Relaxed structures: Sn6Si3Ge

Hydrostatic pressure was applied to Sn6Si3Ge. The atoms and the lattice relaxed at each pressure.

Sn6Si3Ge (R3m), relaxed in N12 (VASP):
{"group": "R3m", "cell": {"a": 4.324, "c": 52.993}, "sites": [["Ge", "3a", 0, 0, 0.6519], ["Si", "3a", 0, 0, 0.5022], ["Si", "3a", 0, 0, 0.697], ["Si", "3a", 0, 0, 0.8997], ["Sn", "3a", 0, 0, 0.0454], ["Sn", "3a", 0, 0, 0.0988], ["Sn", "3a", 0, 0, 0.2483], ["Sn", "3a", 0, 0, 0.302], ["Sn", "3a", 0, 0, 0.4537], ["Sn", "3a", 0, 0, 0.8508]]}

Sn6Si3Ge (R3m), relaxed in r2SCAN+SOC (our DFT code):
{"group": "R3m", "cell": {"a": 4.345, "c": 53.275}, "sites": [["Ge", "3a", 0, 0, 0.6519], ["Si", "3a", 0, 0, 0.5018], ["Si", "3a", 0, 0, 0.697], ["Si", "3a", 0, 0, 0.8998], ["Sn", "3a", 0, 0, 0.0457], ["Sn", "3a", 0, 0, 0.0988], ["Sn", "3a", 0, 0, 0.2488], ["Sn", "3a", 0, 0, 0.3022], ["Sn", "3a", 0, 0, 0.4532], ["Sn", "3a", 0, 0, 0.8508]]}

Sn6Si3Ge (R3m), relaxed in PBE0 (our DFT code):
{"group": "R3m", "cell": {"a": 4.331, "c": 53.204}, "sites": [["Ge", "3a", 0, 0, 0.348], ["Si", "3a", 0, 0, 0.1004], ["Si", "3a", 0, 0, 0.3028], ["Si", "3a", 0, 0, 0.4983], ["Sn", "3a", 0, 0, 0.1494], ["Sn", "3a", 0, 0, 0.547], ["Sn", "3a", 0, 0, 0.6981], ["Sn", "3a", 0, 0, 0.7514], ["Sn", "3a", 0, 0, 0.9009], ["Sn", "3a", 0, 0, 0.9539]]}

Sn6Si3Ge (R3m), at 1.5 GPa, relaxed in r2SCAN (our DFT code):
{"group": "R3m", "cell": {"a": 4.31, "c": 52.855}, "sites": [["Ge", "3a", 0, 0, 0.6518], ["Si", "3a", 0, 0, 0.5019], ["Si", "3a", 0, 0, 0.697], ["Si", "3a", 0, 0, 0.8999], ["Sn", "3a", 0, 0, 0.0457], ["Sn", "3a", 0, 0, 0.0987], ["Sn", "3a", 0, 0, 0.2488], ["Sn", "3a", 0, 0, 0.3021], ["Sn", "3a", 0, 0, 0.4532], ["Sn", "3a", 0, 0, 0.8508]]}

Sn6Si3Ge (R3m), at 1.5 GPa, relaxed in PBEsol (our DFT code):
{"group": "R3m", "cell": {"a": 4.298, "c": 52.601}, "sites": [["Ge", "3a", 0, 0, 0.6517], ["Si", "3a", 0, 0, 0.5022], ["Si", "3a", 0, 0, 0.697], ["Si", "3a", 0, 0, 0.9], ["Sn", "3a", 0, 0, 0.0455], ["Sn", "3a", 0, 0, 0.0986], ["Sn", "3a", 0, 0, 0.2486], ["Sn", "3a", 0, 0, 0.302], ["Sn", "3a", 0, 0, 0.4535], ["Sn", "3a", 0, 0, 0.8509]]}

Sn6Si3Ge (R3m), at 1.5 GPa, relaxed in r2SCAN+SOC (our DFT code):
{"group": "R3m", "cell": {"a": 4.308, "c": 52.837}, "sites": [["Ge", "3a", 0, 0, 0.3482], ["Si", "3a", 0, 0, 0.1001], ["Si", "3a", 0, 0, 0.303], ["Si", "3a", 0, 0, 0.4981], ["Sn", "3a", 0, 0, 0.1492], ["Sn", "3a", 0, 0, 0.5468], ["Sn", "3a", 0, 0, 0.6979], ["Sn", "3a", 0, 0, 0.7512], ["Sn", "3a", 0, 0, 0.9013], ["Sn", "3a", 0, 0, 0.9543]]}

Sn6Si3Ge (R3m), at 1.5 GPa, relaxed in PBE0 (our DFT code):
{"group": "R3m", "cell": {"a": 4.296, "c": 52.811}, "sites": [["Ge", "3a", 0, 0, 0.652], ["Si", "3a", 0, 0, 0.5018], ["Si", "3a", 0, 0, 0.6972], ["Si", "3a", 0, 0, 0.8997], ["Sn", "3a", 0, 0, 0.0461], ["Sn", "3a", 0, 0, 0.099], ["Sn", "3a", 0, 0, 0.2486], ["Sn", "3a", 0, 0, 0.3019], ["Sn", "3a", 0, 0, 0.4531], ["Sn", "3a", 0, 0, 0.8507]]}

Sn6Si3Ge (R3m), at 1.5 GPa, relaxed in HSE06 (our DFT code):
{"group": "R3m", "cell": {"a": 4.301, "c": 52.845}, "sites": [["Ge", "3a", 0, 0, 0.348], ["Si", "3a", 0, 0, 0.1003], ["Si", "3a", 0, 0, 0.3028], ["Si", "3a", 0, 0, 0.4982], ["Sn", "3a", 0, 0, 0.1493], ["Sn", "3a", 0, 0, 0.5469], ["Sn", "3a", 0, 0, 0.6981], ["Sn", "3a", 0, 0, 0.7514], ["Sn", "3a", 0, 0, 0.901], ["Sn", "3a", 0, 0, 0.9539]]}

Sn6Si3Ge (R3m), at 3 GPa, relaxed in r2SCAN (our DFT code):
{"group": "R3m", "cell": {"a": 4.277, "c": 52.469}, "sites": [["Ge", "3a", 0, 0, 0.6518], ["Si", "3a", 0, 0, 0.502], ["Si", "3a", 0, 0, 0.697], ["Si", "3a", 0, 0, 0.8999], ["Sn", "3a", 0, 0, 0.0457], ["Sn", "3a", 0, 0, 0.0986], ["Sn", "3a", 0, 0, 0.2488], ["Sn", "3a", 0, 0, 0.3021], ["Sn", "3a", 0, 0, 0.4533], ["Sn", "3a", 0, 0, 0.8508]]}

Sn6Si3Ge (R3m), at 3 GPa, relaxed in PBEsol (our DFT code):
{"group": "R3m", "cell": {"a": 4.264, "c": 52.19}, "sites": [["Ge", "3a", 0, 0, 0.3484], ["Si", "3a", 0, 0, 0.1], ["Si", "3a", 0, 0, 0.303], ["Si", "3a", 0, 0, 0.4977], ["Sn", "3a", 0, 0, 0.1491], ["Sn", "3a", 0, 0, 0.5464], ["Sn", "3a", 0, 0, 0.6981], ["Sn", "3a", 0, 0, 0.7514], ["Sn", "3a", 0, 0, 0.9015], ["Sn", "3a", 0, 0, 0.9545]]}

Sn6Si3Ge (R3m), at 3 GPa, relaxed in r2SCAN+SOC (our DFT code):
{"group": "R3m", "cell": {"a": 4.275, "c": 52.452}, "sites": [["Ge", "3a", 0, 0, 0.6518], ["Si", "3a", 0, 0, 0.502], ["Si", "3a", 0, 0, 0.697], ["Si", "3a", 0, 0, 0.8999], ["Sn", "3a", 0, 0, 0.0456], ["Sn", "3a", 0, 0, 0.0986], ["Sn", "3a", 0, 0, 0.2488], ["Sn", "3a", 0, 0, 0.3021], ["Sn", "3a", 0, 0, 0.4533], ["Sn", "3a", 0, 0, 0.8509]]}

Sn6Si3Ge (R3m), at 3 GPa, relaxed in PBE0 (our DFT code):
{"group": "R3m", "cell": {"a": 4.264, "c": 52.45}, "sites": [["Ge", "3a", 0, 0, 0.6519], ["Si", "3a", 0, 0, 0.5018], ["Si", "3a", 0, 0, 0.6972], ["Si", "3a", 0, 0, 0.8997], ["Sn", "3a", 0, 0, 0.0461], ["Sn", "3a", 0, 0, 0.0989], ["Sn", "3a", 0, 0, 0.2487], ["Sn", "3a", 0, 0, 0.3018], ["Sn", "3a", 0, 0, 0.4532], ["Sn", "3a", 0, 0, 0.8507]]}

Sn6Si3Ge (R3m), at 3 GPa, relaxed in HSE06 (our DFT code):
{"group": "R3m", "cell": {"a": 4.269, "c": 52.478}, "sites": [["Ge", "3a", 0, 0, 0.6519], ["Si", "3a", 0, 0, 0.5019], ["Si", "3a", 0, 0, 0.6972], ["Si", "3a", 0, 0, 0.8997], ["Sn", "3a", 0, 0, 0.0461], ["Sn", "3a", 0, 0, 0.0989], ["Sn", "3a", 0, 0, 0.2486], ["Sn", "3a", 0, 0, 0.3018], ["Sn", "3a", 0, 0, 0.4532], ["Sn", "3a", 0, 0, 0.8507]]}

Sn6Si3Ge (R3m), at 4.5 GPa, relaxed in r2SCAN (our DFT code):
{"group": "R3m", "cell": {"a": 4.247, "c": 52.128}, "sites": [["Ge", "3a", 0, 0, 0.6518], ["Si", "3a", 0, 0, 0.502], ["Si", "3a", 0, 0, 0.697], ["Si", "3a", 0, 0, 0.8999], ["Sn", "3a", 0, 0, 0.0457], ["Sn", "3a", 0, 0, 0.0986], ["Sn", "3a", 0, 0, 0.2488], ["Sn", "3a", 0, 0, 0.302], ["Sn", "3a", 0, 0, 0.4533], ["Sn", "3a", 0, 0, 0.8509]]}

Sn6Si3Ge (R3m), at 4.5 GPa, relaxed in PBEsol (our DFT code):
{"group": "R3m", "cell": {"a": 4.234, "c": 51.838}, "sites": [["Ge", "3a", 0, 0, 0.6516], ["Si", "3a", 0, 0, 0.5023], ["Si", "3a", 0, 0, 0.697], ["Si", "3a", 0, 0, 0.9001], ["Sn", "3a", 0, 0, 0.0455], ["Sn", "3a", 0, 0, 0.0984], ["Sn", "3a", 0, 0, 0.2486], ["Sn", "3a", 0, 0, 0.3019], ["Sn", "3a", 0, 0, 0.4536], ["Sn", "3a", 0, 0, 0.8509]]}

Sn6Si3Ge (R3m), at 4.5 GPa, relaxed in r2SCAN+SOC (our DFT code):
{"group": "R3m", "cell": {"a": 4.246, "c": 52.105}, "sites": [["Ge", "3a", 0, 0, 0.6518], ["Si", "3a", 0, 0, 0.502], ["Si", "3a", 0, 0, 0.697], ["Si", "3a", 0, 0, 0.9], ["Sn", "3a", 0, 0, 0.0456], ["Sn", "3a", 0, 0, 0.0985], ["Sn", "3a", 0, 0, 0.2488], ["Sn", "3a", 0, 0, 0.302], ["Sn", "3a", 0, 0, 0.4534], ["Sn", "3a", 0, 0, 0.8509]]}

Sn6Si3Ge (R3m), at 4.5 GPa, relaxed in PBE0 (our DFT code):
{"group": "R3m", "cell": {"a": 4.236, "c": 52.116}, "sites": [["Ge", "3a", 0, 0, 0.6519], ["Si", "3a", 0, 0, 0.5019], ["Si", "3a", 0, 0, 0.6972], ["Si", "3a", 0, 0, 0.8998], ["Sn", "3a", 0, 0, 0.046], ["Sn", "3a", 0, 0, 0.0988], ["Sn", "3a", 0, 0, 0.2487], ["Sn", "3a", 0, 0, 0.3018], ["Sn", "3a", 0, 0, 0.4533], ["Sn", "3a", 0, 0, 0.8507]]}

Sn6Si3Ge (R3m), at 4.5 GPa, relaxed in HSE06 (our DFT code):
{"group": "R3m", "cell": {"a": 4.24, "c": 52.142}, "sites": [["Ge", "3a", 0, 0, 0.6519], ["Si", "3a", 0, 0, 0.5019], ["Si", "3a", 0, 0, 0.6972], ["Si", "3a", 0, 0, 0.8998], ["Sn", "3a", 0, 0, 0.046], ["Sn", "3a", 0, 0, 0.0988], ["Sn", "3a", 0, 0, 0.2487], ["Sn", "3a", 0, 0, 0.3018], ["Sn", "3a", 0, 0, 0.4533], ["Sn", "3a", 0, 0, 0.8507]]}

Sn6Si3Ge (R3m), at 6 GPa, relaxed in r2SCAN (our DFT code):
{"group": "R3m", "cell": {"a": 4.219, "c": 51.826}, "sites": [["Ge", "3a", 0, 0, 0.6518], ["Si", "3a", 0, 0, 0.5021], ["Si", "3a", 0, 0, 0.697], ["Si", "3a", 0, 0, 0.9], ["Sn", "3a", 0, 0, 0.0457], ["Sn", "3a", 0, 0, 0.0985], ["Sn", "3a", 0, 0, 0.2488], ["Sn", "3a", 0, 0, 0.302], ["Sn", "3a", 0, 0, 0.4534], ["Sn", "3a", 0, 0, 0.8509]]}

Sn6Si3Ge (R3m), at 6 GPa, relaxed in PBEsol (our DFT code):
{"group": "R3m", "cell": {"a": 4.204, "c": 51.542}, "sites": [["Ge", "3a", 0, 0, 0.6516], ["Si", "3a", 0, 0, 0.5024], ["Si", "3a", 0, 0, 0.697], ["Si", "3a", 0, 0, 0.9001], ["Sn", "3a", 0, 0, 0.0454], ["Sn", "3a", 0, 0, 0.0983], ["Sn", "3a", 0, 0, 0.2487], ["Sn", "3a", 0, 0, 0.3019], ["Sn", "3a", 0, 0, 0.4536], ["Sn", "3a", 0, 0, 0.851]]}

Sn6Si3Ge (R3m), at 6 GPa, relaxed in N12 (VASP):
{"group": "R3m", "cell": {"a": 4.192, "c": 51.508}, "sites": [["Ge", "3a", 0, 0, 0.6518], ["Si", "3a", 0, 0, 0.5023], ["Si", "3a", 0, 0, 0.697], ["Si", "3a", 0, 0, 0.8999], ["Sn", "3a", 0, 0, 0.0454], ["Sn", "3a", 0, 0, 0.0984], ["Sn", "3a", 0, 0, 0.2485], ["Sn", "3a", 0, 0, 0.3019], ["Sn", "3a", 0, 0, 0.4538], ["Sn", "3a", 0, 0, 0.8509]]}

Sn6Si3Ge (R3m), at 6 GPa, relaxed in r2SCAN+SOC (our DFT code):
{"group": "R3m", "cell": {"a": 4.219, "c": 51.79}, "sites": [["Ge", "3a", 0, 0, 0.3483], ["Si", "3a", 0, 0, 0.1], ["Si", "3a", 0, 0, 0.303], ["Si", "3a", 0, 0, 0.4979], ["Sn", "3a", 0, 0, 0.1491], ["Sn", "3a", 0, 0, 0.5466], ["Sn", "3a", 0, 0, 0.698], ["Sn", "3a", 0, 0, 0.7512], ["Sn", "3a", 0, 0, 0.9016], ["Sn", "3a", 0, 0, 0.9544]]}

Sn6Si3Ge (R3m), at 6 GPa, relaxed in PBE0 (our DFT code):
{"group": "R3m", "cell": {"a": 4.209, "c": 51.809}, "sites": [["Ge", "3a", 0, 0, 0.3482], ["Si", "3a", 0, 0, 0.1002], ["Si", "3a", 0, 0, 0.3028], ["Si", "3a", 0, 0, 0.498], ["Sn", "3a", 0, 0, 0.1492], ["Sn", "3a", 0, 0, 0.5467], ["Sn", "3a", 0, 0, 0.6982], ["Sn", "3a", 0, 0, 0.7513], ["Sn", "3a", 0, 0, 0.9013], ["Sn", "3a", 0, 0, 0.954]]}

Sn6Si3Ge (R3m), at 6 GPa, relaxed in HSE06 (our DFT code):
{"group": "R3m", "cell": {"a": 4.213, "c": 51.826}, "sites": [["Ge", "3a", 0, 0, 0.6518], ["Si", "3a", 0, 0, 0.502], ["Si", "3a", 0, 0, 0.6972], ["Si", "3a", 0, 0, 0.8998], ["Sn", "3a", 0, 0, 0.0459], ["Sn", "3a", 0, 0, 0.0987], ["Sn", "3a", 0, 0, 0.2487], ["Sn", "3a", 0, 0, 0.3018], ["Sn", "3a", 0, 0, 0.4533], ["Sn", "3a", 0, 0, 0.8508]]}
